Relaxed structures: CSi3

Films of CSi3 with (11-20) faces were cut to different thicknesses. Each has the bulk's composition, and bare surfaces. The in-plane lattice was held at the bulk's, and all atoms relaxed.

The (11-20) surface of CSi3 (R3m), 3.4 Å film, relaxed in PBE (GPAW):
8
Lattice="6.2272 -0.0071 0 -1.8642 5.6098 0 0 0 14.7006" pbc="T T F"
Si 1.264 1.279 5.977
C 3.469 4.095 6.958
Si 3.087 2.323 7.143
Si -1.116 4.913 7.17
Si -0.184 2.108 7.531
Si 2.154 5.128 7.558
C 4.401 1.29 7.743
Si 0.332 4.084 8.723

The (11-20) surface of CSi3 (R3m), 5.1 Å film, relaxed in PBE (GPAW):
12
Lattice="6.2272 -0.0071 0 -1.8642 5.6098 0 0 0 16.4012" pbc="T T F"
Si 1.045 1.63 5.923
Si -1.148 5.007 6.633
C 3.499 4.112 6.774
Si 3.125 2.287 6.974
C 4.285 1.239 8.201
Si -0.051 1.651 8.201
Si 0.324 3.987 8.201
Si 2.511 4.881 8.201
Si 3.125 2.287 9.427
C 3.499 4.112 9.628
Si -1.148 5.007 9.768
Si 1.045 1.63 10.479

The (11-20) surface of CSi3 (R3m), 6.8 Å film, relaxed in PBE (GPAW):
16
Lattice="6.2272 -0.0071 0 -1.8642 5.6098 0 0 0 18.1019" pbc="T T F"
Si 1.046 1.578 5.783
Si -1.174 5.037 6.697
C 3.462 4.114 6.887
Si 3.112 2.305 6.989
Si -0.071 1.809 7.929
C 4.28 1.331 8.145
Si 0.267 4.104 8.247
Si 2.486 4.942 8.246
Si 1.199 1.299 9.855
Si 3.418 2.137 9.856
C 3.348 4.136 9.957
Si -1.003 4.614 10.173
Si 2.18 5.11 11.113
C 4.394 1.309 11.215
Si -0.242 2.232 11.405
Si 0.114 4.383 12.319
